Relaxed structures: PdCu6Ge

In PdCu6Ge, every Pd atom was replaced by Ni, Ag or Pt. Each began in the structure of PdCu6Ge, and the atoms and the lattice relaxed within its symmetry.

PdCu6Ge (P-6m2), relaxed in PBEsol (VASP):
{"group": "P-6m2", "cell": {"a": 5.178, "c": 4.212}, "sites": [["Cu", "3j", 0.1691, 0.3382, 0], ["Cu", "3k", 0.0064, 0.5032, 0.5], ["Ge", "1b", 0, 0, 0.5], ["Pd", "1e", "2/3", "1/3", 0]]}

PdCu6Ge (P-6m2), relaxed in MS1 (VASP):
{"group": "P-6m2", "cell": {"a": 5.165, "c": 4.202}, "sites": [["Cu", "3j", 0.168, 0.3359, 0], ["Cu", "3k", 0.0064, 0.5032, 0.5], ["Ge", "1b", 0, 0, 0.5], ["Pd", "1e", "2/3", "1/3", 0]]}

NiCu6Ge (P-6m2), relaxed in PBEsol (VASP):
{"group": "P-6m2", "cell": {"a": 5.085, "c": 4.148}, "sites": [["Cu", "3j", 0.169, 0.3381, 0], ["Cu", "3k", 0.5016, 0.0031, 0.5], ["Ge", "1b", 0, 0, 0.5], ["Ni", "1e", "2/3", "1/3", 0]]}

NiCu6Ge (P-6m2), relaxed in MS1 (VASP):
{"group": "P-6m2", "cell": {"a": 5.06, "c": 4.158}, "sites": [["Cu", "3j", 0.1693, 0.3387, 0], ["Cu", "3k", 0.5012, 0.0025, 0.5], ["Ge", "1b", 0, 0, 0.5], ["Ni", "1e", "2/3", "1/3", 0]]}

AgCu6Ge (P-6m2), relaxed in PBEsol (VASP):
{"group": "P-6m2", "cell": {"a": 5.209, "c": 4.247}, "sites": [["Ag", "1e", "2/3", "1/3", 0], ["Cu", "3j", 0.1684, 0.3367, 0], ["Cu", "3k", 0.0102, 0.5051, 0.5], ["Ge", "1b", 0, 0, 0.5]]}

AgCu6Ge (P-6m2), relaxed in MS1 (VASP):
{"group": "P-6m2", "cell": {"a": 5.205, "c": 4.227}, "sites": [["Ag", "1e", "2/3", "1/3", 0], ["Cu", "3j", 0.1673, 0.3347, 0], ["Cu", "3k", 0.0129, 0.5065, 0.5], ["Ge", "1b", 0, 0, 0.5]]}

PtCu6Ge (P-6m2), relaxed in PBEsol (VASP):
{"group": "P-6m2", "cell": {"a": 5.19, "c": 4.226}, "sites": [["Cu", "3j", 0.169, 0.3381, 0], ["Cu", "3k", 0.0062, 0.5031, 0.5], ["Ge", "1b", 0, 0, 0.5], ["Pt", "1e", "2/3", "1/3", 0]]}

PtCu6Ge (P-6m2), relaxed in MS1 (VASP):
{"group": "P-6m2", "cell": {"a": 5.172, "c": 4.21}, "sites": [["Cu", "3j", 0.1679, 0.3358, 0], ["Cu", "3k", 0.0056, 0.5028, 0.5], ["Ge", "1b", 0, 0, 0.5], ["Pt", "1e", "2/3", "1/3", 0]]}

NiCu6Ge (P-6m2), held on the lattice of PdCu6Ge, relaxed in r2SCAN (VASP):
{"group": "P-6m2", "cell": {"a": 5.202, "c": 4.23}, "sites": [["Cu", "3j", 0.1694, 0.3387, 0], ["Cu", "3k", 0.5019, 0.0037, 0.5], ["Ge", "1b", 0, 0, 0.5], ["Ni", "1e", "2/3", "1/3", 0]]}

NiCu6Ge (P-6m2), held on the lattice of PdCu6Ge, relaxed in PBEsol (VASP):
{"group": "P-6m2", "cell": {"a": 5.178, "c": 4.212}, "sites": [["Cu", "3j", 0.1695, 0.339, 0], ["Cu", "3k", 0.5019, 0.0039, 0.5], ["Ge", "1b", 0, 0, 0.5], ["Ni", "1e", "2/3", "1/3", 0]]}

NiCu6Ge (P-6m2), held on the lattice of PdCu6Ge, relaxed in MS1 (VASP):
{"group": "P-6m2", "cell": {"a": 5.166, "c": 4.202}, "sites": [["Cu", "3j", 0.1685, 0.3369, 0], ["Cu", "3k", 0.5031, 0.0061, 0.5], ["Ge", "1b", 0, 0, 0.5], ["Ni", "1e", "2/3", "1/3", 0]]}
